Relaxed structures: Ag2I3

In Ag2I3, every Ag atom was replaced by Li or Au. Each began in the structure of Ag2I3, and the atoms and the lattice relaxed within its symmetry.

Ag2I3 (R-3c), unstable to distortion according to a learned potential, relaxed in PBEsol (Quantum ESPRESSO):
{"group": "R-3c", "cell": {"a": 7.298, "c": 19.756}, "sites": [["Ag", "12c", 0, 0, 0.1614], ["I", "18e", 0, 0.3236, 0.75]]}

Li2I3 (R-3c), unstable to distortion according to a learned potential, relaxed in PBEsol (Quantum ESPRESSO):
{"group": "R-3c", "cell": {"a": 7.383, "c": 18.117}, "sites": [["I", "18e", 0, 0.3294, 0.25], ["Li", "12c", 0, 0, 0.1584]]}

Li2I3 (R-3c), held on the lattice of Ag2I3, relaxed in PBEsol (Quantum ESPRESSO):
{"group": "R-3c", "cell": {"a": 7.297, "c": 19.758}, "sites": [["I", "18e", 0, 0.3279, 0.25], ["Li", "12c", 0, 0, 0.1605]]}
